Relaxed structures: CoGe

The crystal structure of CoGe was changed from P213 to zinc blende or wurtzite. The composition was held, and the atoms and the lattice relaxed within each structure's symmetry.

CoGe (P63/mmc), unstable to distortion according to a learned potential, relaxed in PBEsol (GPAW):
{"group": "P6_3/mmc", "cell": {"a": 4.005, "c": 4.592}, "sites": [["Co", "2d", "1/3", "2/3", 0.75], ["Ge", "2c", "1/3", "2/3", 0.25]]}
